Crystal record: Ga2CO (P3m1)

The starting structure is that of InN (P6_3mc), with N replaced by equal parts of C and O and In replaced by Ga in one ordered arrangement.

r2SCAN: meta-GGA DFT (our DFT code), gave the structure
SevenNet-l3i5: machine-learned potential, relaxed for itself
LDA: plane-wave DFT (VASP), relaxed for itself

Computing times, on virtual CPUs of a shared Intel Xeon (Granite Rapids) server
Method | k-points | One run
r2SCAN (our DFT code) | 14×14×8 | 2.3 min on 1 CPU
r2SCAN (VASP) | 14×14×8 | not given
LDA (VASP) | 14×14×8 | not given
SCAN (VASP) | 14×14×8 | not given
HSE06 (our DFT code) | 8×8×4 | 3.1 min on 1 CPU
SevenNet-l3i5 | n/a | under 1 s on 1 CPU
One run is the wall time to compute the 4-atom cell from scratch, at fixed geometry with those k-points, plus any analysis of its bands, orbitals and charges, which differs between methods.

The density of states is a broadened average over interpolated bands, and can be 20% or more from the value at the Fermi level itself. The formation energy's elemental references include diamond-cubic C.

Method | Formation energy (eV/atom) | Volume per atom (Å³) | Bulk modulus (GPa) | Density of states at E_F (states/eV per atom)
r2SCAN | −0.583 | 12.32 | n/a | 0.11
SevenNet-l3i5 | −0.489 | 12.82 | 134 | n/a
LDA | n/a | 11.98 | n/a | 0.14

It has no band gap in r2SCAN.

At 0 K, SevenNet-l3i5 finds no imaginary vibration in a supercell of 32 atoms.

The crystal is trigonal (P3m1). Its primitive cell in extended XYZ format, in Å:
4
Lattice="3.3006 0 0 -1.6503 2.8584 0 0 0 5.2229" pbc="T T T"
C 0 0 4.643
O 1.65 0.953 1.98
Ga 0 0 2.709
Ga 1.65 0.953 5.083